Relaxed structures: Ti2MoMn3

The outermost plane of Mn on both faces of a (110) film of Ti2MoMn3 was replaced by Fe, Co or Re. The film has 24 atoms in its cell. They relaxed, at the in-plane lattice that an earlier step gave it.

A (110) film of Ti2MoMn3, about 8 Å thick, spin-polarized, relaxed in PBEsol:
24
Lattice="8.8336 0 0 0 4.1617 0 0 0 19.2426" pbc="T T F"
Mo 0 2.081 6.491
Ti 2.93 2.081 6.453
Ti 5.904 2.081 6.453
Mn 1.41 0 6.623
Mn 4.417 0 6.575
Mn 7.424 0 6.623
Mn 4.417 2.081 8.535
Mo 0 0 8.588
Ti 2.972 0 8.588
Ti 5.862 0 8.588
Mn 1.445 2.081 8.556
Mn 7.389 2.081 8.556
Mn 1.445 0 10.686
Mn 4.417 0 10.708
Mn 7.389 0 10.686
Mo 0 2.081 10.655
Ti 2.972 2.081 10.655
Ti 5.862 2.081 10.655
Mn 1.41 2.081 12.62
Mn 7.424 2.081 12.62
Mn 4.417 2.081 12.668
Mo 0 0 12.751
Ti 2.93 0 12.789
Ti 5.904 0 12.789

A (110) film of Ti2MoMn3, about 8 Å thick, spin-polarized, relaxed in r2SCAN (doubtful):
24
Lattice="8.8336 0 0 0 4.1617 0 0 0 19.2426" pbc="T T F"
Ti 2.96 2.081 6.217
Ti 5.873 2.081 6.217
Mn 1.416 0 6.45
Mn 4.417 0 6.428
Mn 7.417 0 6.45
Mo 0 2.081 6.408
Mn 1.48 2.081 8.494
Mn 4.417 2.081 8.48
Mn 7.353 2.081 8.494
Mo 0 0 8.616
Ti 2.95 0 8.561
Ti 5.884 0 8.561
Mo 0 2.081 10.627
Mn 1.48 0 10.749
Mn 7.353 0 10.749
Ti 2.95 2.081 10.681
Ti 5.884 2.081 10.681
Mn 4.417 0 10.763
Mo 0 0 12.834
Mn 1.416 2.081 12.793
Mn 4.417 2.081 12.814
Mn 7.417 2.081 12.793
Ti 2.96 0 13.025
Ti 5.873 0 13.025

A (110) film of Ti2MoMn3, about 8 Å thick, with Fe for the outermost Mn, spin-polarized, relaxed in PBEsol:
24
Lattice="8.8336 0 0 0 4.1617 0 0 0 19.3376" pbc="T T F"
Ti 2.952 2.081 6.523
Ti 5.882 2.081 6.523
Mo 0 2.081 6.574
Fe 1.417 0 6.722
Fe 4.417 0 6.692
Fe 7.417 0 6.722
Mo 0 0 8.643
Ti 2.98 0 8.62
Ti 5.854 0 8.62
Mn 1.435 2.081 8.604
Mn 4.417 2.081 8.593
Mn 7.398 2.081 8.604
Mn 1.435 0 10.733
Mn 4.417 0 10.745
Mn 7.398 0 10.733
Mo 0 2.081 10.695
Ti 2.98 2.081 10.718
Ti 5.854 2.081 10.718
Fe 1.417 2.081 12.615
Fe 4.417 2.081 12.646
Fe 7.417 2.081 12.615
Mo 0 0 12.764
Ti 2.952 0 12.814
Ti 5.882 0 12.814

A (110) film of Ti2MoMn3, about 8 Å thick, with Fe for the outermost Mn, spin-polarized, relaxed in r2SCAN (doubtful):
24
Lattice="8.8336 0 0 0 4.1617 0 0 0 19.3376" pbc="T T F"
Ti 2.936 2.081 6.339
Ti 5.897 2.081 6.339
Fe 1.431 0 6.543
Fe 7.402 0 6.543
Fe 4.417 0 6.578
Mo 0 2.081 6.555
Mo 0 0 8.646
Ti 2.935 0 8.581
Ti 5.898 0 8.581
Mn 1.473 2.081 8.566
Mn 4.417 2.081 8.566
Mn 7.361 2.081 8.566
Mo 0 2.081 10.692
Mn 1.473 0 10.771
Mn 4.417 0 10.772
Mn 7.361 0 10.771
Ti 2.935 2.081 10.756
Ti 5.898 2.081 10.756
Mo 0 0 12.783
Fe 1.431 2.081 12.794
Fe 4.417 2.081 12.759
Fe 7.402 2.081 12.794
Ti 2.936 0 12.999
Ti 5.897 0 12.999

A (110) film of Ti2MoMn3, about 8 Å thick, with Co for the outermost Mn, relaxed in PBEsol:
24
Lattice="8.8336 0 0 0 4.1617 0 0 0 19.3376" pbc="T T F"
Ti 2.967 2.081 6.498
Ti 5.867 2.081 6.498
Mo 0 2.081 6.606
Co 1.431 0 6.74
Co 4.417 0 6.705
Co 7.403 0 6.74
Ti 2.983 0 8.628
Ti 5.85 0 8.628
Mn 1.44 2.081 8.585
Mn 4.417 2.081 8.567
Mn 7.394 2.081 8.585
Mo 0 0 8.677
Mo 0 2.081 10.66
Ti 2.983 2.081 10.709
Ti 5.85 2.081 10.709
Mn 1.44 0 10.753
Mn 4.417 0 10.771
Mn 7.394 0 10.753
Co 1.431 2.081 12.597
Co 4.417 2.081 12.632
Co 7.403 2.081 12.597
Mo 0 0 12.732
Ti 2.967 0 12.839
Ti 5.867 0 12.839

A (110) film of Ti2MoMn3, about 8 Å thick, with Co for the outermost Mn, relaxed in r2SCAN:
24
Lattice="8.8336 0 0 0 4.1617 0 0 0 19.3376" pbc="T T F"
Ti 2.976 2.081 6.439
Ti 5.857 2.081 6.439
Mo 0 2.081 6.528
Co 1.416 0 6.718
Co 4.417 0 6.676
Co 7.417 0 6.718
Ti 2.987 0 8.615
Ti 5.847 0 8.615
Mn 1.418 2.081 8.575
Mn 4.417 2.081 8.557
Mn 7.415 2.081 8.575
Mo 0 0 8.657
Mo 0 2.081 10.681
Ti 2.987 2.081 10.722
Ti 5.847 2.081 10.722
Mn 1.418 0 10.762
Mn 4.417 0 10.781
Mn 7.415 0 10.762
Co 1.416 2.081 12.62
Co 7.417 2.081 12.62
Co 4.417 2.081 12.662
Mo 0 0 12.81
Ti 2.976 0 12.898
Ti 5.857 0 12.898

A (110) film of Ti2MoMn3, about 8 Å thick, with Re for the outermost Mn, relaxed in PBEsol:
24
Lattice="8.8336 0 0 0 4.1617 0 0 0 19.3376" pbc="T T F"
Re 1.49 0 6.532
Re 4.417 0 6.451
Re 7.343 0 6.532
Mo 0 2.081 6.491
Ti 2.952 2.081 6.465
Ti 5.881 2.081 6.465
Mo 0 0 8.642
Mn 1.451 2.081 8.615
Mn 4.417 2.081 8.597
Mn 7.383 2.081 8.615
Ti 2.98 0 8.65
Ti 5.853 0 8.65
Mn 1.451 0 10.722
Mn 4.417 0 10.741
Mn 7.383 0 10.722
Mo 0 2.081 10.695
Ti 2.98 2.081 10.687
Ti 5.853 2.081 10.687
Mo 0 0 12.846
Re 1.49 2.081 12.806
Re 7.343 2.081 12.806
Ti 2.952 0 12.873
Ti 5.881 0 12.873
Re 4.417 2.081 12.887

A (110) film of Ti2MoMn3, about 8 Å thick, with Re for the outermost Mn, relaxed in r2SCAN:
24
Lattice="8.8336 0 0 0 4.1617 0 0 0 19.3376" pbc="T T F"
Re 4.417 0 6.395
Mo 0 2.081 6.417
Ti 2.954 2.081 6.432
Ti 5.88 2.081 6.432
Re 1.489 0 6.507
Re 7.344 0 6.507
Mo 0 0 8.626
Ti 2.982 0 8.643
Ti 5.852 0 8.643
Mn 1.439 2.081 8.603
Mn 4.417 2.081 8.584
Mn 7.395 2.081 8.603
Mn 1.439 0 10.735
Mn 7.395 0 10.735
Mo 0 2.081 10.711
Ti 2.982 2.081 10.695
Ti 5.852 2.081 10.695
Mn 4.417 0 10.753
Re 1.489 2.081 12.83
Re 7.344 2.081 12.83
Mo 0 0 12.921
Ti 2.954 0 12.905
Ti 5.88 0 12.905
Re 4.417 2.081 12.942
